Relaxed structures: PbZnSSe

A uniaxial stress strained PbZnSSe along [1-100]. Positive strain is tensile. Indices refer to the conventional cell of the ordered crystal (P3m1). The atoms and the rest of the lattice relaxed, so that the only stress is the imposed one.

PbZnSSe (P3m1), -1.5% uniaxial strain along [1-100], relaxed in PBE+D3(BJ) (VASP):
{"group": "Cm", "cell": {"a": 6.684, "b": 3.94, "c": 15.227, "beta": 90.01}, "sites": [["Pb", "2a", 0.1682, 0.5, 0.9404], ["Pb", "2a", 0.3283, 0, 0.5584], ["S", "2a", 0.0054, 0, 0.1323], ["S", "2a", 0.165, 0.5, 0.3359], ["Se", "2a", 0.004, 0, 0.8307], ["Se", "2a", 0.1643, 0.5, 0.6631], ["Zn", "2a", 0.1695, 0.5, 0.1703], ["Zn", "2a", 0.3286, 0, 0.369]]}

PbZnSSe (P3m1), -0.75% uniaxial strain along [1-100], relaxed in PBE+D3(BJ) (VASP):
{"group": "Cm", "cell": {"a": 6.735, "b": 3.928, "c": 15.209, "beta": 90.01}, "sites": [["Pb", "2a", 0.1675, 0.5, 0.9404], ["Pb", "2a", 0.3311, 0, 0.5584], ["S", "2a", 0.0023, 0, 0.1326], ["S", "2a", 0.1659, 0.5, 0.336], ["Se", "2a", 0.002, 0, 0.8309], ["Se", "2a", 0.1657, 0.5, 0.663], ["Zn", "2a", 0.1677, 0.5, 0.1702], ["Zn", "2a", 0.3312, 0, 0.3687]]}

PbZnSSe (P3m1), +0.75% uniaxial strain along [1-100], relaxed in PBE+D3(BJ) (VASP):
{"group": "Cm", "cell": {"a": 6.836, "b": 3.907, "c": 15.164, "beta": 90.02}, "sites": [["Pb", "2a", 0.1643, 0.5, 0.5584], ["Pb", "2a", 0.3342, 0, 0.9403], ["S", "2a", 0.002, 0, 0.1332], ["S", "2a", 0.333, 0, 0.3364], ["Se", "2a", 0.0019, 0, 0.8311], ["Se", "2a", 0.3322, 0, 0.6627], ["Zn", "2a", 0.1651, 0.5, 0.3679], ["Zn", "2a", 0.3341, 0, 0.1699]]}

PbZnSSe (P3m1), +1.5% uniaxial strain along [1-100], relaxed in PBE+D3(BJ) (VASP):
{"group": "Cm", "cell": {"a": 6.887, "b": 3.898, "c": 15.137, "beta": 90.05}, "sites": [["Pb", "2a", 0.1618, 0.5, 0.5585], ["Pb", "2a", 0.3348, 0, 0.9403], ["S", "2a", 0.0041, 0, 0.1334], ["S", "2a", 0.3327, 0, 0.3366], ["Se", "2a", 0.0035, 0, 0.8313], ["Se", "2a", 0.3311, 0, 0.6626], ["Zn", "2a", 0.1636, 0.5, 0.3676], ["Zn", "2a", 0.3351, 0, 0.1698]]}

PbZnSSe (P3m1), +1.5% uniaxial strain along [1-100], other dimensions held, relaxed in PBE+D3(BJ) (VASP):
{"group": "Cm", "cell": {"a": 6.887, "b": 3.918, "c": 15.188, "beta": 90.0}, "sites": [["Pb", "2a", 0.1633, 0.5, 0.5582], ["Pb", "2a", 0.334, 0, 0.94], ["S", "2a", 0.0031, 0, 0.1344], ["S", "2a", 0.3331, 0, 0.337], ["Se", "2a", 0.0022, 0, 0.8316], ["Se", "2a", 0.3316, 0, 0.6618], ["Zn", "2a", 0.1646, 0.5, 0.3671], ["Zn", "2a", 0.3347, 0, 0.17]]}
